Relaxed structures: In2PSb

One point defect at a time was put into In2PSb: Sb vacancy; P-on-Sb antisite; Sb interstitial. The perfect cell has 32 atoms. Its lattice was held, and the atoms relaxed.

A neutral Sb vacancy in In2PSb (P-4m2), 32-atom cell, relaxed in PBEsol:
{"group": "I-42m", "cell": {"a": 12.381, "c": 12.426}, "sites": [["In", "8i", 0.0871, 0.0871, 0.8554], ["In", "8i", 0.1359, 0.1359, 0.3727], ["In", "16j", 0.1254, 0.3697, 0.1387], ["P", "16j", 0.0017, 0.2482, 0.2558], ["Sb", "2b", 0, 0, 0.5], ["Sb", "4c", 0, 0.5, 0], ["Sb", "8i", 0.2256, 0.2256, 0.9934]]}

A neutral P-on-Sb antisite in In2PSb (P-4m2), 32-atom cell, relaxed in PBEsol:
{"group": "I-42m", "cell": {"a": 12.381, "c": 12.426}, "sites": [["In", "8i", 0.1169, 0.1169, 0.8733], ["In", "8i", 0.1257, 0.1257, 0.3613], ["In", "16j", 0.1243, 0.3726, 0.6391], ["P", "2a", 0, 0, 0], ["P", "16j", 0.0003, 0.2472, 0.246], ["Sb", "2b", 0, 0, 0.5], ["Sb", "4c", 0, 0.5, 0], ["Sb", "8i", 0.2486, 0.2486, 0.9997]]}

A neutral Sb interstitial in In2PSb (P-4m2), 32-atom cell, spin-polarized, relaxed in PBEsol:
33
Lattice="8.7546 0 6.2129 0 8.7546 6.2129 -8.7546 0 6.2129" pbc="T T T"
Sb -2.007 1.979 2.854
Sb 2.346 2.142 3.185
In -2.259 4.082 4.792
In -6.226 0.048 4.923
In 2.182 4.33 4.852
P -0.143 0.039 6.247
P -0.05 4.129 6.155
P 4.351 4.343 6.235
P -4.384 4.301 6.253
Sb -1.003 8.5 6.873
In 4.417 2.136 7.526
In 0.094 2.106 7.704
In -4.17 2.197 7.732
In -0.028 6.059 7.778
Sb 2.347 2.176 9.313
Sb 2.224 6.517 9.289
Sb -2.279 6.345 9.394
Sb 6.554 6.348 9.38
Sb -2.037 2.032 9.512
Sb -6.58 6.601 9.465
In 2.218 4.361 11.037
In 5.947 8.528 10.965
In -2.187 8.644 10.955
In 1.893 8.676 10.996
In -2.191 4.259 11.177
P 0.405 1.227 11.695
P 0.041 4.734 12.416
P 3.951 8.659 12.478
P -4.164 8.75 12.554
In 0.354 2.656 13.806
In -4.31 6.505 13.821
In 4.299 6.487 13.866
In 0.004 6.759 13.951
